Relaxed structures: TaCo3

The amount of W in TaCo3 was varied, by putting it in place of one Ta atom in cells of 32 and 16 atoms. In each cell the atoms and the lattice relaxed.

TaCo3 (Pm-3m), relaxed in r2SCAN+SOC:
{"group": "Pm-3m", "cell": {"a": 3.599}, "sites": [["Co", "3c", 0, 0.5, 0.5], ["Ta", "1a", 0, 0, 0]]}

TaCo3 (Pm-3m), relaxed in HSE06:
{"group": "Pm-3m", "cell": {"a": 3.587}, "sites": [["Co", "3c", 0, 0.5, 0.5], ["Ta", "1a", 0, 0, 0]]}

W substituting for Ta in TaCo3 (Pm-3m), 12.5% W, relaxed in r2SCAN:
{"group": "Pm-3m", "cell": {"a": 7.189}, "sites": [["Co", "12i", 0, 0.2474, 0.2474], ["Co", "12j", 0.2496, 0.2496, 0.5], ["Ta", "1b", 0.5, 0.5, 0.5], ["Ta", "3c", 0, 0.5, 0.5], ["Ta", "3d", 0, 0, 0.5], ["W", "1a", 0, 0, 0]]}

W substituting for Ta in TaCo3 (Pm-3m), 12.5% W, relaxed in PBEsol:
{"group": "Pm-3m", "cell": {"a": 7.168}, "sites": [["Co", "12i", 0, 0.2475, 0.2475], ["Co", "12j", 0.2496, 0.2496, 0.5], ["Ta", "1b", 0.5, 0.5, 0.5], ["Ta", "3c", 0, 0.5, 0.5], ["Ta", "3d", 0, 0, 0.5], ["W", "1a", 0, 0, 0]]}

W substituting for Ta in TaCo3 (Pm-3m), 12.5% W, relaxed in r2SCAN+SOC:
{"group": "Pm-3m", "cell": {"a": 7.188}, "sites": [["Co", "12i", 0, 0.2475, 0.2475], ["Co", "12j", 0.2496, 0.2496, 0.5], ["Ta", "1b", 0.5, 0.5, 0.5], ["Ta", "3c", 0, 0.5, 0.5], ["Ta", "3d", 0, 0, 0.5], ["W", "1a", 0, 0, 0]]}

W substituting for Ta in TaCo3 (Pm-3m), 12.5% W, relaxed in HSE06:
{"group": "Pm-3m", "cell": {"a": 7.16}, "sites": [["Co", "12i", 0, 0.2473, 0.2473], ["Co", "12j", 0.2497, 0.2497, 0.5], ["Ta", "1b", 0.5, 0.5, 0.5], ["Ta", "3c", 0, 0.5, 0.5], ["Ta", "3d", 0, 0, 0.5], ["W", "1a", 0, 0, 0]]}

W substituting for Ta in TaCo3 (Pm-3m), 25% W, relaxed in r2SCAN:
{"group": "Im-3m", "cell": {"a": 7.179}, "sites": [["Co", "24h", 0, 0.2479, 0.2479], ["Ta", "6b", 0, 0, 0.5], ["W", "2a", 0, 0, 0]]}

W substituting for Ta in TaCo3 (Pm-3m), 25% W, relaxed in PBEsol:
{"group": "Im-3m", "cell": {"a": 7.157}, "sites": [["Co", "24h", 0, 0.2479, 0.2479], ["Ta", "6b", 0, 0, 0.5], ["W", "2a", 0, 0, 0]]}

W substituting for Ta in TaCo3 (Pm-3m), 25% W, relaxed in r2SCAN+SOC:
{"group": "Im-3m", "cell": {"a": 7.177}, "sites": [["Co", "24h", 0, 0.2479, 0.2479], ["Ta", "6b", 0, 0, 0.5], ["W", "2a", 0, 0, 0]]}

W substituting for Ta in TaCo3 (Pm-3m), 25% W, relaxed in HSE06:
{"group": "Im-3m", "cell": {"a": 7.149}, "sites": [["Co", "24h", 0, 0.2477, 0.2477], ["Ta", "6b", 0, 0, 0.5], ["W", "2a", 0, 0, 0]]}
